Relaxed structures: WSSe

In a sheet of WSSe, one S atom in 12 was replaced by P, As or Sb. All runs used one cell of 36 atoms, in which the atoms and the in-plane lattice relaxed.

P substituting for S in a sheet of WSSe, 1 in 12, spin-polarized, relaxed in PBE:
36
Lattice="0 11.3065 0 -9.7917 -5.6532 0 0 0 16.2554" pbc="T T F"
P -8.16 -4.711 6.538
S -6.512 -1.873 6.506
S -3.252 -1.877 6.508
S -8.16 0.928 6.508
S -4.896 0.942 6.509
S -1.65 0.951 6.506
S -6.526 3.749 6.506
S -3.276 3.776 6.508
S -0.016 3.78 6.506
S -4.878 6.604 6.506
S -1.632 6.595 6.509
S -0.001 9.402 6.506
W -8.16 -2.811 8.023
W -4.882 -2.819 8.035
W -6.521 0.001 8.043
W -3.268 0.005 8.043
W -0.013 -0.008 8.023
W -8.16 2.811 8.035
W -4.898 2.821 8.043
W -1.646 2.835 8.035
W -6.515 5.646 8.023
W -3.26 5.658 8.043
W -0.006 5.654 8.043
W -1.63 8.474 8.043
Se -8.16 -4.711 9.73
Se -6.518 -1.886 9.746
Se -3.259 -1.881 9.75
Se -8.16 0.936 9.75
Se -1.636 0.952 9.746
Se -9.786 3.761 9.746
Se -6.534 3.761 9.746
Se -3.269 3.772 9.75
Se -0.01 3.768 9.746
Se -4.892 6.605 9.746
Se -4.896 0.942 9.754
Se -1.632 6.595 9.754

As substituting for S in a sheet of WSSe, 1 in 12, spin-polarized, relaxed in PBE:
36
Lattice="0 11.3061 0 -9.7913 -5.653 0 0 0 16.2554" pbc="T T F"
As -8.159 -4.711 6.285
S -6.522 -1.88 6.514
S -3.26 -1.882 6.519
S -8.159 0.938 6.519
S -4.896 0.942 6.518
S -1.639 0.945 6.514
S -6.526 3.761 6.514
S -3.268 3.771 6.519
S -0.006 3.773 6.514
S -4.889 6.598 6.514
S -1.632 6.595 6.518
S -0.001 9.414 6.514
W -8.159 -2.819 8.031
W -4.891 -2.824 8.044
W -6.524 0 8.049
W -3.265 0.003 8.049
W -0.006 -0.004 8.031
W -8.159 2.821 8.044
W -4.897 2.824 8.049
W -1.636 2.829 8.044
W -6.521 5.649 8.031
W -3.262 5.656 8.049
W -0.003 5.653 8.049
W -1.63 8.477 8.049
Se -8.159 -4.711 9.718
Se -6.524 -1.886 9.753
Se -3.265 -1.885 9.755
Se -8.159 0.943 9.755
Se -4.896 0.942 9.759
Se -1.632 0.946 9.753
Se -9.788 3.766 9.753
Se -6.531 3.766 9.753
Se -3.263 3.768 9.755
Se -0.003 3.767 9.753
Se -4.895 6.599 9.753
Se -1.632 6.595 9.759

Sb substituting for S in a sheet of WSSe, 1 in 12, spin-polarized, relaxed in PBE:
36
Lattice="0 11.2915 0 -9.7787 -5.6458 0 0 0 16.2554" pbc="T T F"
Sb -8.149 -4.705 5.972
S -6.511 -1.873 6.518
S -3.263 -1.884 6.528
S -8.149 0.944 6.528
S -4.889 0.941 6.523
S -1.642 0.943 6.518
S -6.515 3.752 6.518
S -3.257 3.762 6.528
S -0.008 3.773 6.518
S -4.878 6.589 6.518
S -1.63 6.587 6.523
S -0.004 9.398 6.518
W -8.149 -2.809 8.04
W -0.012 -0.007 8.04
W -6.507 5.639 8.04
W -4.895 -2.826 8.054
W -6.516 0.003 8.06
W -3.263 0.001 8.06
W -8.149 2.83 8.054
W -4.888 2.819 8.06
W -1.624 2.82 8.054
W -3.256 5.647 8.06
W -0.003 5.649 8.06
W -1.631 8.465 8.06
Se -8.149 -4.705 9.708
Se -9.777 -1.882 9.767
Se -6.521 -1.882 9.767
Se -3.265 -1.885 9.766
Se -8.149 0.948 9.766
Se -4.889 0.941 9.774
Se -1.629 0.94 9.767
Se -6.518 3.765 9.767
Se -3.254 3.76 9.766
Se -4.89 6.585 9.767
Se -1.63 6.587 9.774
Se -0.001 9.411 9.767
